Relaxed structures: Mn2CoGe

In Mn2CoGe, one Mn atom in 16 (next to 4 Co and 4 Mn) was replaced by Li, Cu or Mo. All runs used one cell of 32 atoms, in which the atoms and the lattice relaxed.

Mo substituting for Mn (next to 4 Co and 4 Mn) in Mn2CoGe (F-43m), 1 in 16, spin-polarized, relaxed in PBEsol (Quantum ESPRESSO) (doubtful):
{"group": "F-43m", "cell": {"a": 11.34}, "sites": [["Co", "16e", 0.1223, 0.1223, 0.8777], ["Co", "16e", 0.1254, 0.1254, 0.3746], ["Ge", "4a", 0, 0, 0], ["Ge", "4b", 0, 0, 0.5], ["Ge", "24g", 0, 0.25, 0.75], ["Mn", "4c", 0.25, 0.25, 0.25], ["Mn", "16e", 0.1241, 0.1241, 0.6241], ["Mn", "16e", 0.1249, 0.1249, 0.1249], ["Mn", "24f", 0, 0, 0.2504], ["Mo", "4d", 0.25, 0.25, 0.75]]}
